Relaxed structures: YCuIn

Films of YCuIn with (10-10) faces were cut to different thicknesses. Each has the bulk's composition, and bare surfaces. The in-plane lattice was held at the bulk's, and all atoms relaxed.

YCuIn (P-62m), relaxed in r2SCAN+D3(BJ)-ATM:
{"group": "P-62m", "cell": {"a": 7.395, "c": 3.929}, "sites": [["Cu", "1a", 0, 0, 0], ["Cu", "2d", "1/3", "2/3", 0.5], ["In", "3g", 0, 0.7468, 0.5], ["Y", "3f", 0, 0.4103, 0]]}

The (10-10) surface of YCuIn (P-62m), 6.4 Å film, relaxed in r2SCAN:
9
Lattice="3.9442 0 0 0 7.427 0 0 0 18.266" pbc="T T F"
Y 0 2.158 6.681
Cu 1.972 7.406 7.149
In 1.972 4.699 7.376
In 1.972 1.883 9.133
Cu 0 3.74 9.133
Y 0 6.698 9.133
In 1.972 4.699 10.89
Cu 1.972 7.406 11.117
Y 0 2.158 11.585

The (10-10) surface of YCuIn (P-62m), 6.4 Å film, relaxed in PBEsol:
9
Lattice="3.8976 0 0 0 7.3581 0 0 0 18.266" pbc="T T F"
Y 0 2.128 6.701
Cu 1.949 7.339 7.157
In 1.949 4.658 7.388
In 1.949 1.863 9.133
Cu 0 3.711 9.133
Y 0 6.646 9.133
In 1.949 4.658 10.878
Cu 1.949 7.339 11.109
Y 0 2.128 11.565

The (10-10) surface of YCuIn (P-62m), 12.9 Å film, relaxed in r2SCAN:
18
Lattice="3.9442 0 0 0 7.427 0 0 0 24.7004" pbc="T T F"
Y 0 2.187 6.656
Cu 1.972 7.426 7.153
In 1.972 4.685 7.363
Cu 0 3.717 9.142
Y 0 6.715 9.105
In 1.972 1.851 9.198
In 1.972 4.656 10.763
Cu 1.972 7.417 11.267
Y 0 2.193 11.772
Y 0 5.906 12.928
Cu 1.972 3.704 13.434
In 1.972 0.943 13.937
In 1.972 5.565 15.502
Cu 0 0.004 15.558
Y 0 3.002 15.595
In 1.972 0.972 17.338
Cu 1.972 3.712 17.547
Y 0 5.901 18.045

The (10-10) surface of YCuIn (P-62m), 12.9 Å film, relaxed in PBEsol:
18
Lattice="3.8976 0 0 0 7.3581 0 0 0 24.7004" pbc="T T F"
Y 0 2.145 6.708
Cu 1.949 7.352 7.193
In 1.949 4.64 7.403
Y 0 6.658 9.136
In 1.949 1.829 9.228
Cu 0 3.688 9.17
In 1.949 4.624 10.782
Cu 1.949 7.355 11.282
Y 0 2.18 11.775
Y 0 5.859 12.925
Cu 1.949 3.676 13.418
In 1.949 0.945 13.918
Cu 0 0.009 15.531
In 1.949 5.508 15.472
Y 0 2.978 15.564
In 1.949 0.961 17.297
Cu 1.949 3.673 17.507
Y 0 5.824 17.993

The (10-10) surface of YCuIn (P-62m), 19.3 Å film, relaxed in r2SCAN:
27
Lattice="3.9442 0 0 0 7.427 0 0 0 31.1347" pbc="T T F"
Y 0 2.192 6.642
Cu 1.972 0 7.139
In 1.972 4.679 7.352
Cu 0 3.72 9.136
Y 0 6.719 9.092
In 1.972 1.853 9.199
In 1.972 4.656 10.762
Cu 1.972 7.418 11.27
Y 0 2.192 11.776
Y 0 5.906 12.929
Cu 1.972 3.714 13.43
In 1.972 0.935 13.939
Y 0 3.038 15.567
In 1.972 5.548 15.567
Cu 0 7.422 15.567
In 1.972 0.935 17.195
Cu 1.972 3.714 17.705
Y 0 5.906 18.205
Y 0 2.192 19.358
Cu 1.972 7.418 19.865
In 1.972 4.656 20.373
In 1.972 1.853 21.936
Cu 0 3.72 21.998
Y 0 6.719 22.043
In 1.972 4.679 23.782
Cu 1.972 0 23.995
Y 0 2.192 24.492

The (10-10) surface of YCuIn (P-62m), 19.3 Å film, relaxed in PBEsol:
27
Lattice="3.8976 0 0 0 7.3581 0 0 0 31.1347" pbc="T T F"
Y 0 2.148 6.721
Cu 1.949 7.353 7.211
In 1.949 4.632 7.423
Cu 0 3.687 9.193
Y 0 6.659 9.153
In 1.949 1.828 9.257
In 1.949 4.621 10.812
Cu 1.949 7.354 11.315
Y 0 2.177 11.809
Y 0 5.855 12.956
Cu 1.949 3.683 13.448
In 1.949 0.935 13.948
Y 0 3.014 15.567
In 1.949 5.493 15.567
Cu 0 7.357 15.567
In 1.949 0.935 17.186
Cu 1.949 3.683 17.686
Y 0 5.855 18.179
Y 0 2.177 19.325
Cu 1.949 7.354 19.82
In 1.949 4.621 20.323
In 1.949 1.828 21.878
Cu 0 3.687 21.942
Y 0 6.659 21.982
In 1.949 4.632 23.712
Cu 1.949 7.353 23.924
Y 0 2.148 24.414

The (10-10) surface of YCuIn (P-62m), 19.3 Å film, relaxed in r2SCAN+D3(BJ)-ATM:
27
Lattice="3.929 0 0 0 7.3956 0 0 0 31.1347" pbc="T T F"
Y 0 2.181 6.659
Cu 1.965 7.394 7.163
In 1.965 4.66 7.377
Y 0 6.693 9.117
In 1.965 1.845 9.221
Cu 0 3.704 9.16
In 1.965 4.636 10.782
Cu 1.965 7.387 11.287
Y 0 2.183 11.793
Y 0 5.88 12.938
Cu 1.965 3.699 13.438
In 1.965 0.932 13.945
Y 0 3.028 15.567
In 1.965 5.524 15.567
Cu 0 7.391 15.567
In 1.965 0.932 17.19
Cu 1.965 3.699 17.697
Y 0 5.88 18.196
Y 0 2.183 19.342
Cu 1.965 7.387 19.848
In 1.965 4.636 20.353
In 1.965 1.845 21.914
Cu 0 3.704 21.975
Y 0 6.693 22.018
In 1.965 4.66 23.758
Cu 1.965 7.394 23.972
Y 0 2.181 24.476
